Relaxed structures: LaPt2Si

In LaPt2Si, every Pt atom was replaced by Co or Pd. Each began in the structure of LaPt2Si, and the atoms and the lattice relaxed within its symmetry.

LaCo2Si (R-3m), relaxed in PBEsol (GPAW):
{"group": "R-3m", "cell": {"a": 3.985, "c": 14.719}, "sites": [["Co", "6c", 0, 0, 0.1922], ["La", "3a", 0, 0, 0], ["Si", "3b", 0, 0, 0.5]]}

LaCo2Si (R-3m), held on the lattice of LaPt2Si, spin-polarized, relaxed in PBEsol (GPAW):
{"group": "R-3m", "cell": {"a": 4.194, "c": 15.674}, "sites": [["Co", "6c", 0, 0, 0.1836], ["La", "3a", 0, 0, 0], ["Si", "3b", 0, 0, 0.5]]}
